Crystal record: Te5S (P1)

This crystal was derived from Po (C2) by replacing Po by S, then replacing 83.3% of the S by Te in an ordered pattern.

Method
Our DFT code relaxed the cell in r2SCAN+D3(BJ), with our DFT code's soft PAW datasets, plane waves to 500 eV, Gaussian smearing of 0.02 eV. A copy was also relaxed with the hybrid HSE06+D3(BJ) (VASP), rVV10 (our DFT code) and r2SCAN+D3(BJ)-ATM+SOC (our DFT code).

Computing times, on virtual CPUs of a shared AMD EPYC server
Method | k-points | One run
r2SCAN+D3(BJ) (our DFT code) | 6×6×6 | 2.8 min on 1 CPU
r2SCAN+D3(BJ) (VASP) | 6×6×6 | not given
rVV10 (our DFT code) | 6×6×6 | 1.8 min on 1 CPU
r2SCAN+D3(BJ)-ATM+SOC (our DFT code) | 6×6×6 | 2.5 min on 4 CPUs
HSE06+D3(BJ) (VASP) | 4×4×4 | not given
One run is the wall time to compute the 6-atom cell from scratch, at fixed geometry with those k-points, plus any analysis of its bands, orbitals and charges, which differs between methods. Semilocal runs correct the energies, forces and stresses of HSE06+D3(BJ) (VASP) for a coarse k-mesh, and a single run's time leaves them out.

The cell's proportions changed by 32% as it relaxed. The formation energy's elemental references include the S8 molecule. HSE06+D3(BJ) (VASP): In tests on layered crystals, this functional made a layer's own lattice about 1% too small, and put the layers about 3% too close. The HSE06+D3(BJ) k-mesh is coarse, which can put its gap about 0.05 eV off.

Structure
The crystal is triclinic (P1). Its primitive cell in fractional coordinates:
a, b, c = 4.444, 7.278, 7.281 Å; α, β, γ = 65.42°, 110.2°, 107.42°
Te 0.9925 0.243 0.2528
Te 0.5208 0.7755 0.7406
Te 0.5614 0.5467 0.2811
Te 0.2198 0.948 0.1979
Te 0.7367 0.4645 0.714
S 0.0287 0.0223 0.8137

Properties
Property | r2SCAN+D3(BJ) | HSE06+D3(BJ) | rVV10 | r2SCAN+D3(BJ)-ATM+SOC
Band gap (eV) | 0.60 | 0.60 | 0.20 | 0.50
Formation energy (eV/atom) | 0.008 | 0.016 | −0.002 | 0.010
Volume per atom (Å³) | 32.94 | 29.98 | 33.54 | 33.41
Bulk modulus (GPa) | 19 | n/a | 25 | n/a
Harmonic-mean electron mass (m_e) | 0.134 | 0.105 | n/a | n/a
Harmonic-mean hole mass (m_e) | n/a | 0.17 | n/a | 0.26
Shear modulus (GPa) | 11 | n/a | 13 | n/a

In r2SCAN+D3(BJ) the gap is indirect; the valence edge is mainly Te p; the conduction edge is mainly Te p.

Stability
At 0 K, rVV10 finds no imaginary vibration at the zone centre.